Relaxed structures: TiSiC2

Hydrostatic pressure was applied to TiSiC2. The atoms and the lattice relaxed at each pressure.

TiSiC2 (P3m1), at 3 GPa, relaxed in HSE06 (VASP):
{"group": "P3m1", "cell": {"a": 3.219, "c": 5.059}, "sites": [["C", "1a", 0, 0, 0.367], ["C", "1c", "2/3", "1/3", 0.899], ["Si", "1a", 0, 0, 0.998], ["Ti", "1c", "2/3", "1/3", 0.486]]}

TiSiC2 (P3m1), at 6 GPa, relaxed in HSE06 (VASP):
{"group": "P3m1", "cell": {"a": 3.209, "c": 5.015}, "sites": [["C", "1a", 0, 0, 0.3679], ["C", "1c", "2/3", "1/3", 0.8998], ["Si", "1a", 0, 0, 0.9972], ["Ti", "1c", "2/3", "1/3", 0.485]]}

TiSiC2 (P3m1), at 12 GPa, relaxed in HSE06 (VASP):
{"group": "P3m1", "cell": {"a": 3.195, "c": 4.912}, "sites": [["C", "1a", 0, 0, 0.3708], ["C", "1c", "2/3", "1/3", 0.9021], ["Si", "1a", 0, 0, 0.9952], ["Ti", "1c", "2/3", "1/3", 0.4819]]}
